Relaxed structures: VPdNi

Films of VPdNi with (110) faces were cut to different thicknesses. Each has the bulk's composition, and bare surfaces. Indices refer to the conventional cell of the ordered crystal (Imm2). The in-plane lattice was held at the bulk's, and all atoms relaxed.

The (110) surface of VPdNi (Imm2), 4.3 Å film, relaxed in PBE (VASP):
6
Lattice="4.6237 -0.0002 0 -2.1812 3.9261 0 0 0 15.1541" pbc="T T F"
Pd 0.944 3.872 6.461
Ni 0.792 1.205 6.612
V -1.372 2.591 6.627
V -0.54 1.093 8.527
Ni -0.574 3.663 8.542
Pd 1.771 2.383 8.693

The (110) surface of VPdNi (Imm2), 6.5 Å film, relaxed in PBE (VASP):
9
Lattice="4.6237 -0.0002 0 -2.1812 3.9261 0 0 0 17.3081" pbc="T T F"
Pd 0.903 3.912 6.476
Ni 0.765 1.224 6.585
V -1.385 2.641 6.614
V -0.555 1.144 8.654
Pd 1.749 2.424 8.654
Ni -0.571 3.704 8.654
Ni 0.211 2.222 10.723
V -1.904 3.574 10.694
Pd 2.566 0.919 10.832

The (110) surface of VPdNi (Imm2), 8.6 Å film, relaxed in PBE (VASP):
12
Lattice="4.6237 -0.0002 0 -2.1812 3.9261 0 0 0 19.4622" pbc="T T F"
Pd 0.913 3.909 6.466
Ni 0.767 1.223 6.588
V -1.386 2.649 6.594
V -0.545 1.126 8.622
Ni -0.58 3.677 8.627
Pd 1.741 2.422 8.653
Pd 2.526 1.01 10.809
Ni 0.184 2.302 10.835
V -1.963 3.68 10.84
Ni 0.993 0.816 12.874
V -1.115 2.16 12.869
Pd 1.17 3.447 12.996

The (110) surface of VPdNi (Imm2), 10.8 Å film, relaxed in PBE (VASP):
15
Lattice="4.6237 -0.0002 0 -2.1812 3.9261 0 0 0 21.6162" pbc="T T F"
Pd 0.943 3.841 6.469
Ni 0.813 1.165 6.596
V -1.35 2.574 6.62
V -0.55 1.12 8.615
Ni -0.561 3.666 8.639
Pd 1.747 2.403 8.661
Pd 2.518 1.008 10.808
Ni 0.193 2.285 10.808
V -1.954 3.662 10.808
Ni 0.967 0.915 12.977
V -1.189 2.27 13.002
Pd 1.114 3.543 12.955
V -0.377 0.823 14.996
Ni -0.431 3.403 15.02
Pd 1.911 2.1 15.148
